Trigonal IrGe from first principles

This crystal was built from PtGe (C2/m) by replacing Pt by Ir.

How was it computed?
Structure relaxed by r2SCAN in our DFT code. Relaxed separately: PBEsol (our DFT code).

Computing times, on virtual CPUs of a shared AMD EPYC server
Method | k-points | One run
r2SCAN (our DFT code) | 12×12×12 | 59 s on 1 CPU
r2SCAN (VASP) | 12×12×12 | not given
PBEsol (our DFT code) | 12×12×12 | 36 s on 1 CPU
r2SCAN+SOC (our DFT code) | 12×12×12 | 1.8 min on 1 CPU
TM (VASP) | 12×12×12 | not given
HSE06 (our DFT code) | 10×10×10 | 64 s on 8 CPUs
One run is the wall time to compute the 4-atom cell from scratch, at fixed geometry with those k-points, plus any analysis of its bands, orbitals and charges, which differs between methods.

A machine-learned potential finds that this structure, once disturbed, distorts and gains at least 40 meV per atom. The plasma energy is the unscreened one, from the bands' slopes on the Fermi surface, which was sampled on a fine grid of its own, and not on the k-mesh. It is not the plasmon's energy, which is shifted by transitions between bands. Among metals that have been measured, Drude fits to optical data mostly come within 10% of such values for simple and noble metals. They are up to about 40% lower for transition metals and their compounds, and lower still for strongly correlated ones. The mean over directions is a root mean square, and can be far from the value in any one direction: here the values in the basal plane and along c differ by a factor of up to 1.7. Spin-orbit coupling can matter with Ir: in tests on metals with 5d elements, it lowered the plasma energy by 5% typically and 17% at most. The product ρλ of resistivity and mean free path follows from the Fermi surface alone, which was sampled on a fine grid of its own, and not on the k-mesh. It assumes one mean free path λ for all electrons, and gives neither ρ nor λ by itself. The smaller it is, the less resistivity a thin film's or wire's surfaces add. As a guide to real films it is rough: among metals that have been measured, fits to resistivity against thickness match it for some, and are larger for most, at times tenfold. The mean over directions is a harmonic one, and can be far from the value in any one direction: here the values in the basal plane and along c differ by a factor of up to 2.6. Spin-orbit coupling can matter with Ir: in tests on W and Pt, it raised ρλ by 10 to 25%.

Where are the atoms?
The crystal is trigonal (R-3m). Its primitive cell in fractional coordinates:
a, b, c = 4.045, 4.045, 5.275 Å; α, β, γ = 112.55°, 112.55°, 60°
Ge 0.3915 0.3915 0.6746
Ge 0.6085 0.6085 0.3254
Ir 0.2183 0.2183 0.155
Ir 0.7817 0.7817 0.845

What does the calculation predict?
Property | Method and value
Formation energy (eV/atom) | r2SCAN gives −0.084, PBEsol gives −0.084
Volume per atom (Å³) | r2SCAN gives 16.76, PBEsol gives 16.52
Drude plasma energy (mean over directions), in eV | r2SCAN gives 6.70, PBEsol gives 6.28
Resistivity times mean free path, ρλ (mean over directions), in 10⁻¹⁶ Ω m² | r2SCAN gives 9.24, PBEsol gives 9.83

It has no band gap in r2SCAN. It has none in HSE06 either.

What has been measured?
A sample of this composition has been made, with a cell that fits Pnma (Hirai et al., 2013).

What is known of its stability?
At 0 K, PBEsol finds no imaginary vibration at the zone centre, though the machine-learned potential PET-OMAD-S finds it unstable, with imaginary vibration in a supercell of 32 atoms (down to 40i cm⁻¹).